Relaxed structures: SnSi7Ge8

In SnSi7Ge8, one Si atom in 14 (site 2 of 7) was replaced by B, Al or Sb. All runs used one cell of 32 atoms, in which the atoms and the lattice relaxed.

B substituting for Si (site 2 of 7) in SnSi7Ge8 (P1), 1 in 14, relaxed in PBE:
32
Lattice="-6.6171 1.9698 -0.0145 0.0017 7.885 -0.0006 2.3759 -3.9409 -13.5946" pbc="T T T"
Si -4.186 5.857 -13.606
Ge -1.868 -1.975 -12.998
Ge -1.873 1.977 -13.026
Si -1.211 0.01 -11.812
Si -1.215 3.934 -11.794
Ge 1.193 0.027 -11.479
Ge 1.19 3.918 -11.469
Si -4.821 0.002 -10.229
Si -4.829 3.94 -10.154
Ge -2.436 0.004 -9.74
Ge -2.433 3.939 -9.715
Si -1.825 1.963 -8.474
Si -1.814 5.922 -8.493
Ge 0.587 -1.961 -8.083
Ge 0.564 1.964 -8.009
Si 1.153 3.968 -6.755
Si 1.163 -0.023 -6.725
Ge -3.026 1.961 -6.387
Ge -3.059 5.923 -6.431
Si -2.37 3.968 -5.185
Si -2.426 -0.027 -5.133
Ge -0.035 -0.187 -4.567
Ge -0.004 4.131 -4.586
Si 0.538 1.97 -3.489
B 0.551 5.916 -3.472
Ge -3.974 7.87 -3.283
Ge -3.712 3.954 -3.213
Sn -2.996 1.903 -1.714
Sn -2.945 5.984 -1.714
Ge -0.309 5.925 -1.502
Ge -0.4 1.959 -1.256
Si -6.581 5.967 -0.032

Al substituting for Si (site 2 of 7) in SnSi7Ge8 (P1), 1 in 14, relaxed in PBE:
32
Lattice="-6.6661 1.9946 -0.0101 -0.0007 7.9762 -0.0011 2.4042 -3.9863 -13.8003" pbc="T T T"
Si -4.223 1.989 -13.696
Si -4.23 5.992 -13.711
Ge -1.867 -1.989 -13.188
Ge -1.865 1.993 -13.18
Si -1.218 -0.001 -11.961
Si -1.219 3.994 -11.969
Ge 1.194 -0.018 -11.586
Ge 1.195 4.011 -11.596
Si -4.862 3.994 -10.357
Si -4.869 0 -10.3
Ge -2.456 -0.001 -9.877
Ge -2.459 3.993 -9.89
Si -1.844 2 -8.64
Si -1.85 5.979 -8.628
Ge 0.558 -1.999 -8.18
Ge 0.573 2.002 -8.238
Si 1.16 0.023 -6.94
Si 1.166 3.969 -6.915
Ge -3.101 1.99 -6.569
Ge -3.076 5.985 -6.537
Si -2.409 0.023 -5.318
Si -2.449 3.965 -5.318
Ge -0.041 0.018 -4.826
Ge -0.075 3.97 -4.813
Si 0.557 1.997 -3.534
Al 0.546 5.981 -3.492
Ge -3.719 3.998 -3.275
Ge -3.675 7.964 -3.296
Sn -2.988 1.983 -1.708
Sn -2.963 5.995 -1.684
Ge -0.383 2.002 -1.259
Ge -0.37 5.973 -1.185

Sb substituting for Si (site 2 of 7) in SnSi7Ge8 (P1), 1 in 14, relaxed in PBE:
32
Lattice="-6.6601 2.0276 0.009 0.0014 8.1152 -0.0127 2.4465 -4.0355 -13.8255" pbc="T T T"
Si -4.173 -1.971 -13.693
Si -4.157 2.003 -13.674
Ge -1.816 -2.01 -13.171
Ge -1.81 2.044 -13.152
Si -1.181 0.009 -11.967
Si -1.178 4.084 -11.981
Ge 1.23 -0.008 -11.597
Ge 1.234 4.095 -11.618
Si 1.839 2.05 -10.402
Si -4.828 0.01 -10.315
Ge -2.415 0.01 -9.875
Ge -2.42 4.076 -9.899
Si -1.813 2.05 -8.669
Si -1.813 6.095 -8.664
Ge 0.605 2.052 -8.283
Ge 0.593 -2.026 -8.207
Si 1.195 0.04 -7.019
Si 1.213 4.045 -6.994
Ge -3.063 2.05 -6.584
Ge -3.029 6.088 -6.563
Si -2.443 0.032 -5.359
Si -2.464 4.05 -5.334
Ge -0.061 0.185 -4.937
Ge -0.074 3.891 -4.925
Si 0.589 2.037 -3.512
Sb 0.555 6.097 -3.524
Ge -3.679 4.053 -3.257
Ge -3.472 8.128 -3.204
Sn -2.996 2.08 -1.68
Sn -3.045 6.049 -1.685
Ge -0.386 2.036 -1.247
Ge -0.483 6.068 -1.031
